Relaxed structures: CuGe2As3

In CuGe2As3 at 1 GPa, every As atom was replaced by P, Sb or Bi. Each began in the structure of CuGe2As3, and the atoms and the lattice relaxed at 1 GPa within its symmetry.

CuGe2P3 (Cc), at 1 GPa, relaxed in r2SCAN (VASP):
{"group": "Cc", "cell": {"a": 6.51, "b": 11.303, "c": 6.523, "beta": 109.22}, "sites": [["Cu", "4a", 0.4961, 0.4156, 0.496], ["Ge", "4a", 0.4782, 0.0822, 0.489], ["Ge", "4a", 0.4995, 0.2522, 0.9906], ["P", "4a", 0.1061, 0.0781, 0.3599], ["P", "4a", 0.1155, 0.2471, 0.8742], ["P", "4a", 0.1312, 0.4179, 0.3709]]}

CuGe2P3 (Cc), at 1 GPa, relaxed in PBEsol (GPAW):
{"group": "Cc", "cell": {"a": 6.515, "b": 11.307, "c": 6.531, "beta": 109.26}, "sites": [["Cu", "4a", 0.4968, 0.415, 0.4969], ["Ge", "4a", 0.4777, 0.0817, 0.4889], ["Ge", "4a", 0.4996, 0.2525, 0.9905], ["P", "4a", 0.104, 0.0764, 0.3586], ["P", "4a", 0.115, 0.2468, 0.8746], ["P", "4a", 0.1333, 0.4177, 0.3712]]}

CuGe2Sb3 (Cc), at 1 GPa, relaxed in r2SCAN (VASP):
{"group": "Cc", "cell": {"a": 7.369, "b": 12.771, "c": 7.369, "beta": 109.42}, "sites": [["Cu", "4a", 0.001, 0.0837, 0.0009], ["Ge", "4a", 0.0032, 0.2488, 0.5109], ["Ge", "4a", 0.0204, 0.4183, 0.0116], ["Sb", "4a", 0.3618, 0.0821, 0.1274], ["Sb", "4a", 0.3883, 0.256, 0.6252], ["Sb", "4a", 0.3988, 0.4253, 0.1435]]}

CuGe2Sb3 (Cc), at 1 GPa, relaxed in PBEsol (GPAW):
{"group": "Cc", "cell": {"a": 7.331, "b": 12.708, "c": 7.33, "beta": 109.49}, "sites": [["Cu", "4a", 0.4995, 0.4151, 0.4996], ["Ge", "4a", 0.479, 0.0809, 0.4881], ["Ge", "4a", 0.4971, 0.2518, 0.9889], ["Sb", "4a", 0.0998, 0.0734, 0.3565], ["Sb", "4a", 0.1118, 0.2448, 0.875], ["Sb", "4a", 0.1392, 0.4174, 0.3726]]}

CuGe2Bi3 (Cc), at 1 GPa, relaxed in r2SCAN (VASP):
{"group": "Cc", "cell": {"a": 7.613, "b": 13.239, "c": 7.63, "beta": 109.46}, "sites": [["Bi", "4a", 0.3593, 0.0829, 0.1286], ["Bi", "4a", 0.3922, 0.2555, 0.6284], ["Bi", "4a", 0.3997, 0.4259, 0.1401], ["Cu", "4a", 0.4957, 0.4157, 0.4951], ["Ge", "4a", 0.0069, 0.2494, 0.5141], ["Ge", "4a", 0.0196, 0.4198, 0.013]]}

CuGe2Bi3 (Cc), at 1 GPa, relaxed in PBEsol (GPAW):
{"group": "Cc", "cell": {"a": 7.565, "b": 13.17, "c": 7.598, "beta": 109.48}, "sites": [["Bi", "4a", 0.0985, 0.0722, 0.3597], ["Bi", "4a", 0.1074, 0.2456, 0.8713], ["Bi", "4a", 0.1421, 0.4164, 0.3711], ["Cu", "4a", 0.0049, 0.0861, 0.0058], ["Ge", "4a", 0.4802, 0.079, 0.4869], ["Ge", "4a", 0.4934, 0.2514, 0.9858]]}
